Relaxed structures: ZrPtNiZn

In ZrPtNiZn, every Ni atom was replaced by Co, Ru or Pd. Each began in the structure of ZrPtNiZn, and the atoms and the lattice relaxed within its symmetry.

ZrPtNiZn (started in I-4m2), relaxed in PBEsol (our DFT code):
{"group": "F-43m", "cell": {"a": 6.222}, "sites": [["Ni", "4d", 0.25, 0.25, 0.75], ["Pt", "4c", 0.25, 0.25, 0.25], ["Zn", "4b", 0, 0, 0.5], ["Zr", "4a", 0, 0, 0]]}

ZrPtNiZn (started in I-4m2), relaxed in MS-B86bl (VASP):
{"group": "F-43m", "cell": {"a": 6.25}, "sites": [["Ni", "4c", 0.25, 0.25, 0.25], ["Pt", "4d", 0.25, 0.25, 0.75], ["Zn", "4a", 0, 0, 0], ["Zr", "4b", 0, 0, 0.5]]}

ZrPtNiZn (started in I-4m2), relaxed in HSE06 (our DFT code):
{"group": "F-43m", "cell": {"a": 6.267}, "sites": [["Ni", "4c", 0.25, 0.25, 0.25], ["Pt", "4d", 0.25, 0.25, 0.75], ["Zn", "4b", 0, 0, 0.5], ["Zr", "4a", 0, 0, 0]]}

ZrPtNiZn (started in I-4m2), relaxed in HSEsol (our DFT code):
{"group": "F-43m", "cell": {"a": 6.21}, "sites": [["Ni", "4b", 0, 0, 0.5], ["Pt", "4a", 0, 0, 0], ["Zn", "4d", 0.25, 0.25, 0.75], ["Zr", "4c", 0.25, 0.25, 0.25]]}

ZrPtCoZn (started in I-4m2), spin-polarized, relaxed in PBEsol (our DFT code):
{"group": "F-43m", "cell": {"a": 6.201}, "sites": [["Co", "4b", 0, 0, 0.5], ["Pt", "4a", 0, 0, 0], ["Zn", "4d", 0.25, 0.25, 0.75], ["Zr", "4c", 0.25, 0.25, 0.25]]}

ZrPtCoZn (I-4m2), spin-polarized, relaxed in MS-B86bl (VASP):
{"group": "I-4m2", "cell": {"a": 4.424, "c": 6.263}, "sites": [["Co", "2c", 0, 0.5, 0.25], ["Pt", "2d", 0, 0.5, 0.75], ["Zn", "2b", 0, 0, 0.5], ["Zr", "2a", 0, 0, 0]]}

ZrPtCoZn (I-4m2), spin-polarized, relaxed in HSE06 (our DFT code):
{"group": "I-4m2", "cell": {"a": 4.457, "c": 6.316}, "sites": [["Co", "2c", 0, 0.5, 0.25], ["Pt", "2d", 0, 0.5, 0.75], ["Zn", "2b", 0, 0, 0.5], ["Zr", "2a", 0, 0, 0]]}

ZrPtCoZn (I-4m2), spin-polarized, relaxed in HSEsol (our DFT code):
{"group": "I-4m2", "cell": {"a": 4.412, "c": 6.253}, "sites": [["Co", "2c", 0, 0.5, 0.25], ["Pt", "2d", 0, 0.5, 0.75], ["Zn", "2b", 0, 0, 0.5], ["Zr", "2a", 0, 0, 0]]}

ZrPtRuZn (F-43m), relaxed in PBEsol (our DFT code):
{"group": "F-43m", "cell": {"a": 6.276}, "sites": [["Pt", "4d", 0.25, 0.25, 0.75], ["Ru", "4c", 0.25, 0.25, 0.25], ["Zn", "4b", 0, 0, 0.5], ["Zr", "4a", 0, 0, 0]]}

ZrPtRuZn (F-43m), relaxed in MS-B86bl (VASP):
{"group": "F-43m", "cell": {"a": 6.308}, "sites": [["Pt", "4a", 0, 0, 0], ["Ru", "4b", 0, 0, 0.5], ["Zn", "4c", 0.25, 0.25, 0.25], ["Zr", "4d", 0.25, 0.25, 0.75]]}

ZrPtRuZn (started in F-43m), relaxed in HSE06 (our DFT code):
{"group": "I-4m2", "cell": {"a": 4.46, "c": 6.306}, "sites": [["Pt", "2d", 0, 0.5, 0.75], ["Ru", "2c", 0, 0.5, 0.25], ["Zn", "2b", 0, 0, 0.5], ["Zr", "2a", 0, 0, 0]]}

ZrPtRuZn (started in F-43m), relaxed in HSEsol (our DFT code):
{"group": "I-4m2", "cell": {"a": 4.424, "c": 6.255}, "sites": [["Pt", "2d", 0, 0.5, 0.75], ["Ru", "2c", 0, 0.5, 0.25], ["Zn", "2a", 0, 0, 0], ["Zr", "2b", 0, 0, 0.5]]}

ZrPtPdZn (started in Imm2), unstable to distortion according to a learned potential, relaxed in PBEsol (our DFT code):
{"group": "F-43m", "cell": {"a": 6.359}, "sites": [["Pd", "4c", 0.25, 0.25, 0.25], ["Pt", "4d", 0.25, 0.25, 0.75], ["Zn", "4b", 0, 0, 0.5], ["Zr", "4a", 0, 0, 0]]}

ZrPtPdZn (started in Imm2), unstable to distortion according to a learned potential, relaxed in MS-B86bl (VASP):
{"group": "F-43m", "cell": {"a": 6.391}, "sites": [["Pd", "4b", 0, 0, 0.5], ["Pt", "4a", 0, 0, 0], ["Zn", "4d", 0.25, 0.25, 0.75], ["Zr", "4c", 0.25, 0.25, 0.25]]}

ZrPtPdZn (Imm2), unstable to distortion according to a learned potential, relaxed in HSE06 (our DFT code):
{"group": "Imm2", "cell": {"a": 4.53, "b": 4.531, "c": 6.408}, "sites": [["Pd", "2b", 0, 0.5, 0.2499], ["Pt", "2b", 0, 0.5, 0.7501], ["Zn", "2a", 0, 0, 0.5], ["Zr", "2a", 0, 0, 0]]}

ZrPtPdZn (started in Imm2), unstable to distortion according to a learned potential, relaxed in HSEsol (our DFT code):
{"group": "F-43m", "cell": {"a": 6.35}, "sites": [["Pd", "4b", 0, 0, 0.5], ["Pt", "4a", 0, 0, 0], ["Zn", "4d", 0.25, 0.25, 0.75], ["Zr", "4c", 0.25, 0.25, 0.25]]}

ZrPtPdZn (Imm2), held on the lattice of ZrPtNiZn, relaxed in r2SCAN (our DFT code):
{"group": "Imm2", "cell": {"a": 4.424, "b": 4.426, "c": 6.262}, "sites": [["Pd", "2b", 0, 0.5, 0.7501], ["Pt", "2b", 0, 0.5, 0.2499], ["Zn", "2a", 0, 0, 0.5], ["Zr", "2a", 0, 0, 0]]}

ZrPtPdZn (Imm2), held on the lattice of ZrPtNiZn, relaxed in PBEsol (our DFT code):
{"group": "Imm2", "cell": {"a": 4.397, "b": 4.4, "c": 6.226}, "sites": [["Pd", "2b", 0, 0.5, 0.7501], ["Pt", "2b", 0, 0.5, 0.2499], ["Zn", "2a", 0, 0, 0.5], ["Zr", "2a", 0, 0, 0]]}

ZrPtPdZn (Imm2), held on the lattice of ZrPtNiZn, relaxed in MS-B86bl (VASP):
{"group": "Imm2", "cell": {"a": 4.418, "b": 4.421, "c": 6.252}, "sites": [["Pd", "2b", 0, 0.5, 0.2499], ["Pt", "2b", 0, 0.5, 0.7501], ["Zn", "2a", 0, 0, 0.5], ["Zr", "2a", 0, 0, 0]]}

ZrPtPdZn (Imm2), held on the lattice of ZrPtNiZn, relaxed in HSE06 (our DFT code):
{"group": "Imm2", "cell": {"a": 4.43, "b": 4.431, "c": 6.269}, "sites": [["Pd", "2b", 0, 0.5, 0.7501], ["Pt", "2b", 0, 0.5, 0.2499], ["Zn", "2a", 0, 0, 0.5], ["Zr", "2a", 0, 0, 0]]}

ZrPtPdZn (Imm2), held on the lattice of ZrPtNiZn, relaxed in HSEsol (our DFT code):
{"group": "Imm2", "cell": {"a": 4.39, "b": 4.391, "c": 6.213}, "sites": [["Pd", "2b", 0, 0.5, 0.7501], ["Pt", "2b", 0, 0.5, 0.2499], ["Zn", "2a", 0, 0, 0.5], ["Zr", "2a", 0, 0, 0]]}
